Relaxed structures: BaCu2Se2

Biaxial strain was applied to BaCu2Se2 in the (001) plane. Positive strain is tensile. The atoms and the rest of the lattice relaxed, so that the only stress is the imposed one.

BaCu2Se2 (I4/mmm), relaxed in r2SCAN (VASP):
{"group": "I4/mmm", "cell": {"a": 4.041, "c": 13.181}, "sites": [["Ba", "2a", 0, 0, 0], ["Cu", "4d", 0, 0.5, 0.25], ["Se", "4e", 0, 0, 0.3622]]}

BaCu2Se2 (I4/mmm), -0.5% biaxial strain in the (001) plane, relaxed in r2SCAN (VASP):
{"group": "I4/mmm", "cell": {"a": 4.021, "c": 13.239}, "sites": [["Ba", "2a", 0, 0, 0], ["Cu", "4d", 0, 0.5, 0.25], ["Se", "4e", 0, 0, 0.3624]]}

BaCu2Se2 (I4/mmm), -0.5% biaxial strain in the (001) plane, relaxed in PBEsol (VASP):
{"group": "I4/mmm", "cell": {"a": 3.97, "c": 13.0}, "sites": [["Ba", "2a", 0, 0, 0], ["Cu", "4d", 0, 0.5, 0.25], ["Se", "4e", 0, 0, 0.364]]}

BaCu2Se2 (I4/mmm), -0.5% biaxial strain in the (001) plane, relaxed in PBE (GPAW):
{"group": "I4/mmm", "cell": {"a": 4.066, "c": 13.275}, "sites": [["Ba", "2a", 0, 0, 0], ["Cu", "4d", 0, 0.5, 0.25], ["Se", "4e", 0, 0, 0.3635]]}

BaCu2Se2 (I4/mmm), -1% biaxial strain in the (001) plane, relaxed in r2SCAN (VASP):
{"group": "I4/mmm", "cell": {"a": 4.0, "c": 13.295}, "sites": [["Ba", "2a", 0, 0, 0], ["Cu", "4d", 0, 0.5, 0.25], ["Se", "4e", 0, 0, 0.3627]]}

BaCu2Se2 (I4/mmm), -1% biaxial strain in the (001) plane, relaxed in PBEsol (VASP):
{"group": "I4/mmm", "cell": {"a": 3.95, "c": 13.059}, "sites": [["Ba", "2a", 0, 0, 0], ["Cu", "4d", 0, 0.5, 0.25], ["Se", "4e", 0, 0, 0.3642]]}

BaCu2Se2 (I4/mmm), -1% biaxial strain in the (001) plane, relaxed in PBE (GPAW):
{"group": "I4/mmm", "cell": {"a": 4.045, "c": 13.335}, "sites": [["Ba", "2a", 0, 0, 0], ["Cu", "4d", 0, 0.5, 0.25], ["Se", "4e", 0, 0, 0.3637]]}

BaCu2Se2 (I4/mmm), -1.5% biaxial strain in the (001) plane, relaxed in r2SCAN (VASP):
{"group": "I4/mmm", "cell": {"a": 3.98, "c": 13.355}, "sites": [["Ba", "2a", 0, 0, 0], ["Cu", "4d", 0, 0.5, 0.25], ["Se", "4e", 0, 0, 0.3629]]}

BaCu2Se2 (I4/mmm), -1.5% biaxial strain in the (001) plane, relaxed in PBEsol (VASP):
{"group": "I4/mmm", "cell": {"a": 3.93, "c": 13.12}, "sites": [["Ba", "2a", 0, 0, 0], ["Cu", "4d", 0, 0.5, 0.25], ["Se", "4e", 0, 0, 0.3645]]}

BaCu2Se2 (I4/mmm), -1.5% biaxial strain in the (001) plane, relaxed in PBE (GPAW):
{"group": "I4/mmm", "cell": {"a": 4.025, "c": 13.395}, "sites": [["Ba", "2a", 0, 0, 0], ["Cu", "4d", 0, 0.5, 0.25], ["Se", "4e", 0, 0, 0.364]]}

BaCu2Se2 (I4/mmm), -1.5% biaxial strain in the (001) plane, other dimensions held, relaxed in r2SCAN (VASP):
{"group": "I4/mmm", "cell": {"a": 3.98, "c": 13.181}, "sites": [["Ba", "2a", 0, 0, 0], ["Cu", "4d", 0, 0.5, 0.25], ["Se", "4e", 0, 0, 0.3633]]}

BaCu2Se2 (I4/mmm), -1.5% biaxial strain in the (001) plane, other dimensions held, relaxed in PBEsol (VASP):
{"group": "I4/mmm", "cell": {"a": 3.93, "c": 12.94}, "sites": [["Ba", "2a", 0, 0, 0], ["Cu", "4d", 0, 0.5, 0.25], ["Se", "4e", 0, 0, 0.3649]]}

BaCu2Se2 (I4/mmm), -1.5% biaxial strain in the (001) plane, other dimensions held, relaxed in PBE (GPAW):
{"group": "I4/mmm", "cell": {"a": 4.025, "c": 13.217}, "sites": [["Ba", "2a", 0, 0, 0], ["Cu", "4d", 0, 0.5, 0.25], ["Se", "4e", 0, 0, 0.3644]]}
